Crystal record: ZrScAl6 (Fm-3m)

ZrScAl6 was built from ScAl3 (Pm-3m) by replacing 50% of the Sc by Zr in an ordered pattern.

How was it computed?
Structure relaxed by r2SCAN in the program VASP. Relaxed separately: the machine-learned potential MACE-MPA-0.

Computing times, on virtual CPUs of a shared Intel Xeon server
Method | k-points | One run
r2SCAN (VASP) | 9×9×9 | not given
r2SCAN (GPAW) | 9×9×9 | 14 min on 8 CPUs
r2SCAN+rVV10 (VASP) | 9×9×9 | not given
MACE-MPA-0 | n/a | under 1 s on 1 CPU
One run is the wall time to compute the 8-atom cell from scratch, at fixed geometry with those k-points, plus any analysis of its bands, orbitals and charges, which differs between methods.

The density of states is a broadened average over interpolated bands, and can be 20% or more from the value at the Fermi level itself.

Where are the atoms?
The crystal is cubic, Fm-3m (No. 225), with a = 8.169 Å. Its sites are Al 24d (0, 1/4, 1/4); Zr 4a (0, 0, 0); Sc 4b (0, 0, 1/2).

What does the calculation predict?
Property | r2SCAN | MACE-MPA-0
Formation energy (eV/atom) | −0.504 | −0.460
Volume per atom (Å³) | 17.03 | 17.25
Bulk modulus (GPa) | n/a | 98
Density of states within 0.4 eV of E_F (states/eV per atom) | 0.32 | n/a

It has no band gap in r2SCAN, and the states at the Fermi level are mainly Zr d, Sc d and Al p.

What has been measured?
The measured lattice constant a is 4.092 Å (Harada et al., 2002; on samples of about this composition whose sites are disordered), while r2SCAN gives 4.084 Å for the parent's cell size.

What is known of its stability?
At 0 K, MACE-MPA-0 finds no imaginary vibration in a supercell of 64 atoms. Its r2SCAN energy of mixing from ScAl3 and ZrAl3 in the Pm-3m structure is −8 meV/atom.